Crystal record: Tb8MnTl3 (P63mc)

The starting structure is that of Ho8CoIn3 (P63mc), with Ho replaced by Tb, Co replaced by Mn, and In replaced by Tl.

VASP relaxed the atoms and the lattice in PBE, with PBE PAW potentials (Mn_pv, Tb_3, Tl_d), a 520 eV cutoff, Gaussian smearing of 0.1 eV and 3×3×4 k-points along the computed cell's own vectors. The spins are collinear and spin–orbit coupling is left out, so no moment has an orbital part. An atom's moment is the part within a sphere round it, so the atoms' moments needn't add up to the cell's. In a test, such moments on V to Ni lay typically 0.2 to 0.4 μB from measured ordered moments. In a test, a search of spin orders like the one below ended with antiparallel spins for three in four known antiferromagnets, and with parallel ones for seven in eight ferromagnets.

Computing times, on virtual CPUs of a shared Intel Xeon server
Method | k-points | Work | Runs | Total CPU time
PBE (VASP) | 3×3×4 | 1 cell of 24 atoms, relaxed | 4 | 4.6 h
A total includes any relaxation, mostly from another method's geometry, and further runs for band edges, spin states, other properties or references, whose cells and meshes can differ.

The 4f electrons of Tb are frozen in the core, as in Tb³⁺, so no computed moment includes theirs. By Hund's rules the free ion has 9 μB, from spin and orbit together, and a crystal's field can lower that. The PBE formation energy is against the pure elements, each relaxed by the same method, and has no fitted corrections. In a test on known compounds, such values lay typically 0.05 eV per atom from measured enthalpies, and over 0.18 in one case of ten. It doesn't show whether the crystal is stable against other compounds.

The crystal is hexagonal, P63mc (No. 186), with a = 10.452 Å, c = 7.107 Å. These and the sites are of the conventional cell, and the computed one has 24 atoms.

Element | Site | Position | Spin moment in PBE, without the 4f electrons of Tb (μB)
Mn | 2b | 2/3, 1/3, 0.2679 | 2.00
Tb | 6c | 0.0747, 0.5373, 0.0098 | −0.12
Tb | 6c | 0.3502, 0.1751, 0.2085 | −0.10
Tb | 2b | 1/3, 2/3, 0.3937 | −0.07
Tb | 2a | 0, 0, 0.4941 | 0.02
Tl | 6c | 0.1637, 0.3274, 0.2561 | 0.01

Net spin moment of the 24-atom cell, without the 4f electrons of Tb: PBE gives 2.16 μB
Formation energy: PBE gives −0.202 eV/atom
Volume: PBE gives 28.02 Å³ per atom

In PBE the state given has parallel spins, and no gap or one of under 0.1 eV. Its spins started with sizes of 4 μB on Mn. The crystal was first relaxed from a start with parallel spins, and one other pattern of signs was then tried at that geometry. The first state is the one given. The other had antiparallel spins that cancel, and lay 18 meV per atom of Mn above it. An order that wasn't tried may lie lower. The relaxation kept the symmetry of the atoms and their starting spins. Any distortions of under 0.02 Å were then averaged out.